Relaxed structures: FeCoP

In FeCoP, every Co atom was replaced by Ru or Ir. Each began in the structure of FeCoP, and the atoms and the lattice relaxed within its symmetry.

FeRuP (Amm2), held on the lattice of FeCoP, spin-polarized, relaxed in PBE (VASP):
{"group": "Amm2", "cell": {"a": 3.45, "b": 9.891, "c": 5.754}, "sites": [["Fe", "2a", 0, 0, 0.7456], ["Fe", "4e", 0.5, 0.1938, 0.7925], ["P", "2b", 0.5, 0, 0.9847], ["P", "4d", 0, 0.1602, 0.5075], ["Ru", "2b", 0.5, 0, 0.4145], ["Ru", "4d", 0, 0.1335, 0.1277]]}
